Relaxed structures: HfZrN2

In HfZrN2, every Zr atom was replaced by Ti, V, Ge or Mo. Each began in the structure of HfZrN2, and the atoms and the lattice relaxed within its symmetry.

HfMoN2 (P4/mmm), held on the lattice of HfZrN2, relaxed in PBE (VASP):
{"group": "P4/mmm", "cell": {"a": 3.229, "c": 4.563}, "sites": [["Hf", "1c", 0.5, 0.5, 0], ["Mo", "1b", 0, 0, 0.5], ["N", "1a", 0, 0, 0], ["N", "1d", 0.5, 0.5, 0.5]]}
